Relaxed structures: Nb2AsP

Biaxial strain was applied to Nb2AsP in the (001) plane. Positive strain is tensile. Indices refer to the conventional cell of the ordered crystal (Imm2). On the tetragonal axes of the simpler crystal in which P and As aren't told apart, (001) is of the type {001}. The atoms and the rest of the lattice relaxed, so that the only stress is the imposed one.

Nb2AsP (Imm2), -0.75% biaxial strain in the (001) plane, relaxed in PBEsol (VASP):
{"group": "Imm2", "cell": {"a": 3.329, "b": 3.377, "c": 11.534}, "sites": [["As", "2a", 0, 0, 0.0831], ["Nb", "2a", 0, 0, 0.4954], ["Nb", "2b", 0, 0.5, 0.2544], ["P", "2b", 0, 0.5, 0.8324]]}

Nb2AsP (Imm2), -1.5% biaxial strain in the (001) plane, relaxed in PBEsol (VASP):
{"group": "Imm2", "cell": {"a": 3.304, "b": 3.352, "c": 11.626}, "sites": [["As", "2a", 0, 0, 0.0835], ["Nb", "2a", 0, 0, 0.4949], ["Nb", "2b", 0, 0.5, 0.254], ["P", "2b", 0, 0.5, 0.8328]]}

Nb2AsP (Imm2), -2.25% biaxial strain in the (001) plane, relaxed in PBEsol (VASP):
{"group": "Imm2", "cell": {"a": 3.279, "b": 3.326, "c": 11.722}, "sites": [["As", "2a", 0, 0, 0.084], ["Nb", "2a", 0, 0, 0.4945], ["Nb", "2b", 0, 0.5, 0.2536], ["P", "2b", 0, 0.5, 0.8332]]}

Nb2AsP (Imm2), -2.25% biaxial strain in the (001) plane, other dimensions held, relaxed in PBEsol (VASP):
{"group": "Imm2", "cell": {"a": 3.279, "b": 3.326, "c": 11.446}, "sites": [["As", "2a", 0, 0, 0.0834], ["Nb", "2a", 0, 0, 0.4953], ["Nb", "2b", 0, 0.5, 0.2541], ["P", "2b", 0, 0.5, 0.8325]]}
